Relaxed structures: Pd2SeS3

In Pd2SeS3, one Se atom in 4 was replaced by As, Te or Bi. All runs used one cell of 24 atoms, in which the atoms and the lattice relaxed.

As substituting for Se in Pd2SeS3 (P21), 1 in 4, relaxed in r2SCAN+rVV10:
24
Lattice="-5.6881 -5.6099 -0.0738 5.694 -5.6155 0.0159 -5.6215 0.0405 7.0694" pbc="T T T"
Pd 1.369 -8.394 -0.006
Pd -1.392 -5.569 0.014
Pd 1.369 -2.771 0.038
S -0.777 -9.038 0.584
Se 2.044 -5.028 0.64
As -3.626 -4.98 0.745
S -0.785 -3.406 0.659
S -3.592 -7.844 2.879
S -6.466 -6.204 2.864
S -0.735 -6.202 2.949
S -3.595 -2.184 2.953
Pd -4.215 -5.594 3.369
Pd -1.372 -8.417 3.49
Pd -1.374 -2.805 3.53
Pd 1.468 -5.603 3.568
S -7.688 -5.016 4.048
S -4.845 -9.002 4.064
S -2.007 -5.022 4.073
S -4.847 -3.408 4.053
Se -7.704 -7.74 6.341
S -4.848 -6.155 6.315
Se -1.999 -7.798 6.373
S -4.829 -0.541 6.487
Pd -1.32 -5.539 7.038

As substituting for Se in Pd2SeS3 (P21), 1 in 4, relaxed in rVV10:
24
Lattice="-5.8093 -5.7373 -0.0762 5.8184 -5.7462 0.0291 -5.7331 0.0361 7.0677" pbc="T T T"
Pd 1.401 -8.59 -0.005
Pd -1.417 -5.696 0
Pd 1.399 -2.835 0.042
S -0.792 -9.241 0.608
Se 2.087 -5.144 0.66
S -0.804 -3.488 0.67
As -3.703 -5.095 0.752
S -3.673 -8.031 2.882
S -6.609 -6.342 2.862
S -0.758 -6.343 2.946
S -3.678 -2.245 2.942
Pd -4.303 -5.725 3.393
Pd -1.396 -8.611 3.505
Pd -1.4 -2.87 3.54
Pd 1.502 -5.735 3.568
S -4.935 -9.209 4.079
S -7.846 -5.138 4.056
S -2.032 -5.145 4.092
S -4.939 -3.476 4.067
Se -7.852 -7.929 6.324
S -4.931 -6.301 6.298
Se -2.024 -7.982 6.368
S -4.921 -0.563 6.476
Pd -1.333 -5.672 7.055

Te substituting for Se in Pd2SeS3 (P21), 1 in 4, relaxed in r2SCAN+rVV10:
24
Lattice="-5.6722 -5.5613 0.0365 5.6811 -5.5716 0.0424 -5.6645 -0.0472 7.6501" pbc="T T T"
Pd 1.366 -8.225 0.058
S -0.774 -8.879 0.678
Se 2.07 -4.91 0.739
S -0.736 -3.313 0.677
Te -3.635 -4.953 0.903
S -3.611 -7.853 3.335
S -6.458 -6.253 3.301
S -0.775 -6.255 3.3
S -3.613 -2.277 3.296
Pd -1.405 -8.438 3.915
Pd -4.249 -5.656 3.896
Pd 1.426 -5.66 3.892
Pd -1.41 -2.872 3.89
S -4.88 -9.034 4.504
S -7.722 -5.05 4.457
S -2.034 -5.061 4.475
S -4.886 -3.456 4.467
Se -7.713 -7.731 6.924
S -4.85 -6.123 6.947
S -4.942 -0.629 6.877
Se -2.055 -7.775 6.978
Pd -1.378 -5.531 7.624
Pd -4.286 -2.757 7.606
Pd -6.982 -5.519 7.657

Te substituting for Se in Pd2SeS3 (P21), 1 in 4, relaxed in rVV10:
24
Lattice="-5.7948 -5.6959 -0.008 5.8045 -5.7065 0.0641 -5.7425 -0.0333 7.5238" pbc="T T T"
S -0.792 -9.113 0.67
S -0.761 -3.413 0.677
Se 2.11 -5.042 0.757
Te -3.716 -5.08 0.875
S -3.672 -8.028 3.246
S -6.584 -6.378 3.197
S -0.775 -6.38 3.226
S -3.675 -2.315 3.217
Pd -1.412 -8.621 3.84
Pd -4.32 -5.771 3.812
Pd 1.479 -5.775 3.832
Pd -1.419 -2.919 3.827
S -4.957 -9.229 4.41
S -7.863 -5.157 4.351
S -2.047 -5.169 4.405
S -4.964 -3.512 4.388
Se -2.047 -7.956 6.847
Se -7.83 -7.916 6.77
S -4.905 -6.272 6.811
S -5.001 -0.648 6.753
Pd -7.085 -5.652 7.513
Pd -1.36 -5.662 7.518
Pd -4.337 -2.821 7.493
Pd -4.348 -8.468 7.572

Bi substituting for Se in Pd2SeS3 (P21), 1 in 4, relaxed in r2SCAN+rVV10:
24
Lattice="-5.7254 -5.6282 -0.0144 5.7483 -5.6514 0.0515 -5.6831 -0.0126 7.18" pbc="T T T"
S -0.762 -9.057 0.599
Se 2.093 -5.023 0.638
S -0.75 -3.411 0.667
Bi -3.643 -5.001 0.967
S -6.526 -6.281 3.036
S -3.631 -7.923 3.08
S -0.759 -6.284 3.06
S -3.635 -2.249 3.055
Pd -1.392 -8.5 3.639
Pd -4.276 -5.691 3.675
Pd 1.465 -5.688 3.653
Pd -1.406 -2.863 3.653
S -4.897 -9.112 4.209
S -7.778 -5.066 4.154
S -1.997 -5.09 4.221
S -4.913 -3.434 4.178
S -4.815 -6.162 6.334
S -4.955 -0.662 6.44
Se -7.768 -7.795 6.491
Se -2.032 -7.898 6.551
Pd -1.347 -5.614 7.123
Pd -4.324 -8.339 7.183
Pd -6.949 -5.597 7.176
Pd -4.293 -2.791 7.183

Bi substituting for Se in Pd2SeS3 (P21), 1 in 4, relaxed in rVV10:
24
Lattice="-5.8464 -5.7535 -0.0214 5.8738 -5.7814 0.0601 -5.7955 -0.0118 7.1865" pbc="T T T"
S -0.774 -9.259 0.62
Se 2.142 -5.133 0.674
S -0.772 -3.494 0.682
Bi -3.724 -5.122 0.956
S -6.668 -6.413 3.025
S -0.778 -6.42 3.05
S -3.719 -2.304 3.04
S -3.709 -8.105 3.075
Pd -1.414 -8.69 3.643
Pd 1.503 -5.814 3.648
Pd -4.365 -5.817 3.691
Pd -1.43 -2.924 3.652
S -4.985 -9.313 4.217
S -7.934 -5.182 4.158
S -2.022 -5.208 4.231
S -5.007 -3.498 4.189
S -4.897 -6.301 6.348
S -5.06 -0.688 6.431
Se -2.057 -8.074 6.549
Se -7.915 -7.977 6.481
Pd -4.402 -8.528 7.19
Pd -7.083 -5.725 7.172
Pd -1.361 -5.742 7.152
Pd -4.376 -2.853 7.201
